Computed properties of Sr2In2O5 (P4/mmm)

Sr2In2O5 was built from Ba2In2O5 (P4/mmm) by replacing Ba by Sr.

We optimised the atoms and lattice with plane-wave HSE06 in our DFT code, keeping the symmetry. We then ran the hybrid DD-PBE0+SOC (our DFT code) and RPA@r2SCAN (VASP) on the result. For comparison we relaxed it with r2SCAN (our DFT code).

Computing times, on virtual CPUs of a shared AMD EPYC server
Method | k-points | One run
HSE06 (our DFT code) | 7×7×3 | 52 s on 2 CPUs
r2SCAN (our DFT code) | 7×7×3 | 26 s on 1 CPU
MS2 (GPAW) | 7×7×3 | not given
SCAN+rVV10 (VASP) | 7×7×3 | not given
DD-PBE0+SOC (our DFT code) | 4×4×2 | 3 min on 2 CPUs
RPA@r2SCAN (VASP) | n/a | not given
One run is the wall time to compute the 9-atom cell from scratch, at fixed geometry with those k-points, plus any analysis of its bands, orbitals and charges, which differs between methods. One run of DD-PBE0+SOC (our DFT code) leaves out the run for its permittivity. The RPA's time for a cell covers about twenty starts of its program, on the primitive cell and several k-meshes, which count as one run.

A machine-learned potential finds that this structure, once disturbed, distorts and gains at least 42 meV per atom. The RPA's numerical error is about 5 meV per atom in a crystal with a clear gap and 15 in one without, or at times three times that, so it doesn't resolve smaller differences. DD-PBE0 is a dielectric-dependent global hybrid on PBE, whose share of exact exchange is 1/ε∞. By the cell's electronic permittivity in r2SCAN, 1/ε∞ is 24.0%.

The crystal is tetragonal (P4/mmm). Its primitive cell in extended XYZ format, in Å:
9
Lattice="4.1348 0 0 0 4.1348 0 0 0 8.0168" pbc="T T T"
O 2.067 2.067 0
O 0 2.067 2.38
O 0 2.067 5.637
O 2.067 0 2.38
O 2.067 0 5.637
In 2.067 2.067 2.051
In 2.067 2.067 5.966
Sr 0 0 0
Sr 0 0 4.008

In has 5 O at 2.05 to 2.09 Å.

Property | Method and value
Band gap (eV) | HSE06 gives 1.57, r2SCAN gives 0.77, DD-PBE0+SOC gives 2.19
Formation energy (eV/atom) | HSE06 gives −2.043, r2SCAN gives −2.264, RPA@r2SCAN gives −2.285
Volume per atom (Å³) | HSE06 gives 15.23, r2SCAN gives 15.23
Harmonic-mean electron mass (m_e) | r2SCAN gives 0.223
Highest TO phonon at Γ (cm⁻¹) | HSE06 gives 735, r2SCAN gives 734

In HSE06 the gap is indirect.

At 0 K, HSE06 finds it unstable, with imaginary vibration at the zone centre (down to 86i cm⁻¹).